Crystal record: InGaSb2 (P4/nmm)

The starting structure is that of GaSb (Immm), with 1/2 of the Ga replaced by In in one ordered arrangement.

The geometry is from r2SCAN (our DFT code, 500 eV cutoff) under symmetry constraints. Single-point runs followed with LDA (VASP). Values from PBEsol (our DFT code) and the machine-learned potential PET-OMAD-S follow a separate relaxation.

Computing times, on virtual CPUs of a shared Intel Xeon server
Method | k-points | One run
r2SCAN (our DFT code) | 7×7×7 | 2.3 min on 2 CPUs
PBEsol (our DFT code) | 7×7×7 | 1.8 min on 1 CPU
LDA (VASP) | 7×7×7 | not given
OFR2 (VASP) | 7×7×7 | not given
r2SCAN+SOC (our DFT code) | 7×7×7 | 2.5 min on 4 CPUs
HISS (our DFT code) | 6×6×6 | 3.1 min on 8 CPUs
HSE06 (our DFT code) | 6×6×6 | 3.2 min on 8 CPUs
PET-OMAD-S | n/a | under 1 s on 1 CPU
One run is the wall time to compute the 8-atom cell from scratch, at fixed geometry with those k-points, plus any analysis of its bands, orbitals and charges, which differs between methods.

The density of states is a broadened average over interpolated bands, and can be 20% or more from the value at the Fermi level itself. The k-mesh alone can make changes of about 3% in the density of states, so its trend here is hardly resolved.

The crystal is tetragonal (P4/nmm). Its primitive cell in fractional coordinates:
a, b, c = 5.736, 5.736, 6.391 Å; α, β, γ = 90°, 90°, 90°
Ga 0 0 0.5
Ga 0.5 0.5 0.5
In 0 0 0
In 0.5 0.5 0
Sb 0 0.5 0.5854
Sb 0.5 0 0.4146
Sb 0 0.5 0.1363
Sb 0.5 0 0.8637

At 0 K, r2SCAN finds no imaginary vibration at the zone centre, though PBEsol finds it unstable against strain. In r2SCAN it is unstable against its elements.

Method | Formation energy (eV/atom) | Volume per atom (Å³) | Density of states within 0.4 eV of E_F (states/eV per atom)
r2SCAN | 0.029 | 26.29 | 0.36
PBEsol | 0.015 | 25.04 | 0.39
PET-OMAD-S | 0.016 | 25.14 | n/a
LDA | n/a | n/a | 0.40

It has no band gap in r2SCAN. It has none in HISS or HSE06 either.